Relaxed structures: ZrTiO4

In ZrTiO4, a fraction x of the Zr atoms was replaced by Hf. Every composition used one cell of 12 atoms with 2 of these sites, and the atoms and the lattice relaxed.

ZrTiO4 (I41md), relaxed in PBE (VASP):
{"group": "I4_1md", "cell": {"a": 6.758, "c": 6.241}, "sites": [["O", "8b", 0, 0.1918, 0.0155], ["O", "8b", 0, 0.1956, 0.4853], ["Ti", "4a", 0, 0, 0.2492], ["Zr", "4a", 0, 0, 0.7493]]}

ZrTiO4 (I41md), relaxed in PBEsol (CP2K):
{"group": "I4_1md", "cell": {"a": 6.694, "c": 6.224}, "sites": [["O", "8b", 0, 0.1914, 0.0164], ["O", "8b", 0, 0.196, 0.4843], ["Ti", "4a", 0, 0, 0.2496], ["Zr", "4a", 0, 0, 0.7491]]}

HfTiO4 (I41md), relaxed in PBE (VASP):
{"group": "I4_1md", "cell": {"a": 6.731, "c": 6.195}, "sites": [["Hf", "4a", 0, 0, 0.7502], ["O", "8b", 0, 0.1926, 0.0126], ["O", "8b", 0, 0.1956, 0.4874], ["Ti", "4a", 0, 0, 0.2498]]}
